Triclinic Hf12Te3S from first principles

Hf12Te3S was built from Zr3Te (I-4) by replacing Zr by Hf, then replacing 25% of the Te by S in an ordered pattern.

The geometry is from r2SCAN (500 eV cutoff). Values from the hybrid HSE06 and PBEsol follow a separate relaxation.

Computing times, on virtual CPUs of a shared AMD EPYC server
Method | k-points | One run
r2SCAN | 6×6×6 | 2.9 min on 12 CPUs
PBEsol | 6×6×6 | 2.8 min on 8 CPUs
HSE06 | 6×6×6 | 8.6 min on 16 CPUs
One run is the wall time to compute the 16-atom cell from scratch, at fixed geometry with those k-points, plus any analysis of its bands, orbitals and charges, which differs between methods.

The formation energy's elemental references include the S8 molecule. HSE06 tends to make a metal's bands too wide and its moments too large, so a GGA is often nearer to measurement. The density of states is a broadened average over interpolated bands, and can be 20% or more from the value at the Fermi level itself.

The crystal is triclinic, P1 (No. 1), with a = 5.472 Å, b = 8.300 Å, c = 8.334 Å, α = 85.0°, β = 71.3°, γ = 71.4°. Its sites are Hf (0.095, 0.160, 0.128), (0.782, 0.133, 0.856), (0.375, 0.846, 0.873), (0.718, 0.906, 0.172), (0.440, 0.683, 0.517), (0.058, 0.499, 0.313), (0.643, 0.307, 0.465), (0.876, 0.479, 0.684), (0.778, 0.901, 0.531), (0.700, 0.517, 0.098), (0.215, 0.099, 0.463), (0.326, 0.471, 0.912); S (0.511, 0.251, 0.169); Te (0.309, 0.183, 0.756), (0.938, 0.758, 0.829), (0.238, 0.806, 0.235).

At 0 K, the machine-learned potential SevenNet-l3i5 finds no imaginary vibration at the zone centre. Its r2SCAN energy of mixing from Hf3Te and Hf3S in the I-4 structure is +20 meV/atom.

Formation energy (eV/atom): r2SCAN gives −0.468, HSE06 gives −0.490, PBEsol gives −0.474
Volume per atom (Å³): r2SCAN gives 21.23, HSE06 gives 21.33, PBEsol gives 20.68
Density of states within 0.4 eV of E_F (states/eV per atom): r2SCAN gives 0.61, HSE06 gives 0.47, PBEsol gives 0.69

It has no band gap in r2SCAN, and the states at the Fermi level are mainly Hf d. It has none in HSE06 either.